Relaxed structures: WMoS4

In WMoS4, every S atom was replaced by O, Se or Te. Each began in the structure of WMoS4, and the atoms and the lattice relaxed within its symmetry.

WMoS4 (R3m), relaxed in r2SCAN+rVV10 (our DFT code):
{"group": "R3m", "cell": {"a": 3.173, "c": 37.304}, "sites": [["Mo", "3a", 0, 0, 0.9998], ["S", "3a", 0, 0, 0.1247], ["S", "3a", 0, 0, 0.2084], ["S", "3a", 0, 0, 0.6248], ["S", "3a", 0, 0, 0.7082], ["W", "3a", 0, 0, 0.4999]]}

WMoS4 (R3m), relaxed in rVV10 (our DFT code):
{"group": "R3m", "cell": {"a": 3.217, "c": 37.185}, "sites": [["Mo", "3a", 0, 0, 0.9998], ["S", "3a", 0, 0, 0.124], ["S", "3a", 0, 0, 0.2092], ["S", "3a", 0, 0, 0.6242], ["S", "3a", 0, 0, 0.7089], ["W", "3a", 0, 0, 0.4999]]}

WMoS4 (R3m), relaxed in LDA (VASP):
{"group": "R3m", "cell": {"a": 3.132, "c": 36.156}, "sites": [["Mo", "3a", 0, 0, 0.0002], ["S", "3a", 0, 0, 0.2905], ["S", "3a", 0, 0, 0.3765], ["S", "3a", 0, 0, 0.7901], ["S", "3a", 0, 0, 0.8767], ["W", "3a", 0, 0, 0.5001]]}

WMoS4 (R3m), relaxed in vdW-DF-C09 (SIESTA):
{"group": "R3m", "cell": {"a": 3.16, "c": 36.141}, "sites": [["Mo", "3a", 0, 0, 0.0002], ["S", "3a", 0, 0, 0.2899], ["S", "3a", 0, 0, 0.377], ["S", "3a", 0, 0, 0.7896], ["S", "3a", 0, 0, 0.8772], ["W", "3a", 0, 0, 0.5001]]}

WMoO4 (R3m), relaxed in rVV10 (our DFT code):
{"group": "R3m", "cell": {"a": 2.854, "c": 29.658}, "sites": [["Mo", "3a", 0, 0, 0.0001], ["O", "3a", 0, 0, 0.292], ["O", "3a", 0, 0, 0.375], ["O", "3a", 0, 0, 0.7915], ["O", "3a", 0, 0, 0.8754], ["W", "3a", 0, 0, 0.5001]]}

WMoO4 (R3m), relaxed in LDA (VASP):
{"group": "R3m", "cell": {"a": 2.797, "c": 29.384}, "sites": [["Mo", "3a", 0, 0, 0.9999], ["O", "3a", 0, 0, 0.1249], ["O", "3a", 0, 0, 0.2082], ["O", "3a", 0, 0, 0.6255], ["O", "3a", 0, 0, 0.7076], ["W", "3a", 0, 0, 0.4999]]}

WMoO4 (R3m), relaxed in vdW-DF-C09 (SIESTA):
{"group": "R3m", "cell": {"a": 2.808, "c": 29.2}, "sites": [["Mo", "3a", 0, 0, 0.0002], ["O", "3a", 0, 0, 0.2914], ["O", "3a", 0, 0, 0.3756], ["O", "3a", 0, 0, 0.7909], ["O", "3a", 0, 0, 0.8759], ["W", "3a", 0, 0, 0.5]]}

WMoSe4 (R3m), relaxed in LDA (VASP):
{"group": "R3m", "cell": {"a": 3.26, "c": 38.3}, "sites": [["Mo", "3a", 0, 0, 0.0002], ["Se", "3a", 0, 0, 0.2902], ["Se", "3a", 0, 0, 0.3768], ["Se", "3a", 0, 0, 0.7898], ["Se", "3a", 0, 0, 0.877], ["W", "3a", 0, 0, 0.5001]]}

WMoTe4 (R3m), relaxed in r2SCAN+rVV10 (our DFT code):
{"group": "R3m", "cell": {"a": 3.544, "c": 42.792}, "sites": [["Mo", "3a", 0, 0, 0.9998], ["Te", "3a", 0, 0, 0.1247], ["Te", "3a", 0, 0, 0.2086], ["Te", "3a", 0, 0, 0.6246], ["Te", "3a", 0, 0, 0.7084], ["W", "3a", 0, 0, 0.5]]}

WMoTe4 (R3m), relaxed in rVV10 (our DFT code):
{"group": "R3m", "cell": {"a": 3.603, "c": 42.755}, "sites": [["Mo", "3a", 0, 0, 0.9998], ["Te", "3a", 0, 0, 0.1239], ["Te", "3a", 0, 0, 0.2094], ["Te", "3a", 0, 0, 0.6239], ["Te", "3a", 0, 0, 0.7091], ["W", "3a", 0, 0, 0.4999]]}

WMoTe4 (R3m), relaxed in LDA (VASP):
{"group": "R3m", "cell": {"a": 3.487, "c": 41.638}, "sites": [["Mo", "3a", 0, 0, 0.9997], ["Te", "3a", 0, 0, 0.1233], ["Te", "3a", 0, 0, 0.2101], ["Te", "3a", 0, 0, 0.6233], ["Te", "3a", 0, 0, 0.7096], ["W", "3a", 0, 0, 0.5]]}

WMoSe4 (R3m), held on the lattice of WMoS4, relaxed in r2SCAN+rVV10 (our DFT code):
{"group": "R3m", "cell": {"a": 3.173, "c": 37.303}, "sites": [["Mo", "3a", 0, 0, 0.9998], ["Se", "3a", 0, 0, 0.1212], ["Se", "3a", 0, 0, 0.2121], ["Se", "3a", 0, 0, 0.6213], ["Se", "3a", 0, 0, 0.7117], ["W", "3a", 0, 0, 0.4999]]}

WMoSe4 (R3m), held on the lattice of WMoS4, relaxed in rVV10 (our DFT code):
{"group": "R3m", "cell": {"a": 3.217, "c": 37.185}, "sites": [["Mo", "3a", 0, 0, 0.9998], ["Se", "3a", 0, 0, 0.1203], ["Se", "3a", 0, 0, 0.213], ["Se", "3a", 0, 0, 0.6206], ["Se", "3a", 0, 0, 0.7125], ["W", "3a", 0, 0, 0.4999]]}

WMoSe4 (R3m), held on the lattice of WMoS4, relaxed in LDA (VASP):
{"group": "R3m", "cell": {"a": 3.132, "c": 36.155}, "sites": [["Mo", "3a", 0, 0, 0.0002], ["Se", "3a", 0, 0, 0.2868], ["Se", "3a", 0, 0, 0.3801], ["Se", "3a", 0, 0, 0.7863], ["Se", "3a", 0, 0, 0.8804], ["W", "3a", 0, 0, 0.5001]]}
